Relaxed structures: Ge4SeTe3

One point defect at a time was put into Ge4SeTe3: Se-on-Te antisite (site 1 of 2); Te vacancy (site 2 of 2). The perfect cell has 32 atoms. Its lattice was held, and the atoms relaxed.

A neutral Se-on-Te antisite (site 1 of 2) in Ge4SeTe3 (Pm), 32-atom cell, relaxed in r2SCAN (VASP):
32
Lattice="8.2946 0 5.9452 -0.4604 8.235 6.0113 -0.4604 -8.235 6.0113" pbc="T T T"
Ge 1.977 0.027 2.828
Ge -0.345 -6.238 6.022
Ge -0.333 -1.98 6.006
Ge 4.045 -1.976 5.95
Ge -0.339 1.949 6.023
Ge 4.044 1.978 5.952
Ge -0.367 6.256 6.015
Te 1.488 -4.096 6.191
Se 5.784 0.01 6.188
Te 1.457 4.107 6.182
Se 1.4 -0.027 6.273
Ge 5.91 -0.003 8.789
Ge 5.971 -4.126 8.924
Ge 1.571 -0.095 8.873
Ge 5.92 4.117 8.915
Ge 1.633 -4.001 9.007
Ge 1.567 4.101 8.985
Te 3.454 -6.155 9.139
Te 7.857 -2.047 9.108
Te 3.451 2.013 9.141
Te 7.803 2.031 9.112
Se 3.333 -2.038 9.213
Te 3.444 6.194 9.16
Ge 3.517 -1.981 11.854
Ge 3.582 1.974 11.965
Te 5.366 -4.099 12.113
Te 5.407 4.11 12.122
Se 5.277 -0.012 12.181
Se 0.904 0.012 12.266
Ge 5.414 -0.002 14.777
Te 7.339 -2.047 15.122
Te 7.357 2.044 15.125

A neutral Se-on-Te antisite (site 1 of 2) in Ge4SeTe3 (Pm), 32-atom cell, relaxed in PBEsol (GPAW):
32
Lattice="8.0901 0 6.0371 -0.2836 8.182 5.8736 -0.2836 -8.182 5.8736" pbc="T T T"
Ge 1.907 0.004 2.835
Ge -0.23 -6.221 5.911
Ge -0.221 -1.955 5.916
Ge -0.222 1.938 5.91
Ge -0.239 6.229 5.916
Te 1.633 -4.084 6.048
Ge 3.957 -1.954 5.991
Ge 3.964 1.953 5.991
Te 1.619 4.087 6.043
Se 1.592 -0.015 6.113
Se 5.773 0.002 6.179
Ge 1.696 -0.095 8.74
Ge 5.806 -0.003 8.805
Ge 5.831 -4.095 8.93
Ge 1.731 -3.978 8.872
Ge 1.64 4.093 8.86
Ge 5.819 4.084 8.924
Te 3.576 -6.13 9.025
Se 3.532 -2.032 9.049
Te 3.574 2.027 9.025
Te 3.581 6.145 9.032
Te 7.774 -2.04 9.109
Te 7.758 2.03 9.104
Ge 3.651 -1.957 11.725
Ge 3.681 1.952 11.862
Te 5.517 -4.079 11.978
Se 1.286 0.007 11.966
Se 5.473 -0.006 12.021
Te 5.536 4.088 11.983
Ge 5.518 0.004 14.642
Te 7.467 -2.039 14.982
Te 7.479 2.038 14.979

A neutral Te vacancy (site 2 of 2) in Ge4SeTe3 (Pm), 32-atom cell, relaxed in r2SCAN (VASP):
31
Lattice="8.2946 0 5.9452 -0.4604 8.235 6.0113 -0.4604 -8.235 6.0113" pbc="T T T"
Ge 1.813 0.007 2.753
Te -0.097 -2.04 2.934
Te -0.137 2.069 2.912
Te 1.556 4.118 6.127
Ge -0.427 -5.565 6.244
Ge -0.427 -2.67 6.244
Se 1.822 -0.046 6.192
Ge 3.718 -1.865 6.252
Se 5.605 -0.169 6.284
Ge 3.721 1.692 6.265
Ge 1.079 -4.118 8.195
Ge 5.674 -0.097 8.843
Ge 1.353 -0.007 8.764
Te -0.597 -2.069 8.924
Te -0.557 2.04 8.946
Ge 1.419 4.118 8.861
Te 3.739 -6.158 9.115
Ge 5.608 -4.118 9.122
Te 3.739 -2.077 9.115
Te 3.768 2.034 9.091
Ge 5.619 4.118 9.122
Te 3.768 6.201 9.091
Te 5.568 -4.118 11.996
Te 5.72 4.118 11.982
Ge 7.734 2.22 12.123
Ge 7.734 6.015 12.123
Se 1.362 0.046 12.203
Ge 3.261 -1.692 12.276
Se 5.144 0.169 12.295
Ge 3.258 1.865 12.264
Ge 5.214 0.097 14.855

A neutral Te vacancy (site 2 of 2) in Ge4SeTe3 (Pm), 32-atom cell, relaxed in PBEsol (GPAW):
31
Lattice="8.0901 0 6.0371 -0.2836 8.182 5.8736 -0.2836 -8.182 5.8736" pbc="T T T"
Ge 1.833 -0.003 2.79
Ge 3.827 -1.8 6.044
Se 1.818 -0.015 6.031
Te 1.731 4.091 6.011
Ge 3.753 1.741 6.052
Ge -0.105 -5.553 6.154
Ge -0.105 -2.629 6.154
Se 5.727 -0.11 6.162
Ge 1.31 -4.091 8.377
Ge 1.549 0.003 8.663
Ge 5.664 -0.097 8.767
Ge 1.579 4.091 8.766
Te 3.669 -6.091 9.018
Ge 5.692 -4.091 8.98
Te 3.669 -2.091 9.018
Te 3.746 2.027 8.994
Te 7.884 2.016 9.045
Ge 5.682 4.091 8.995
Te 3.746 6.155 8.994
Te 7.936 -2.047 9.083
Ge 3.469 -1.741 11.926
Se 1.534 0.015 11.904
Ge 3.543 1.8 11.918
Te 5.652 -4.091 11.963
Se 5.444 0.11 12.036
Te 5.689 4.091 11.951
Ge 7.72 2.135 12.099
Ge 7.72 6.047 12.099
Ge 5.38 0.097 14.641
Te 7.601 -2.016 14.918
Te 7.652 2.047 14.956
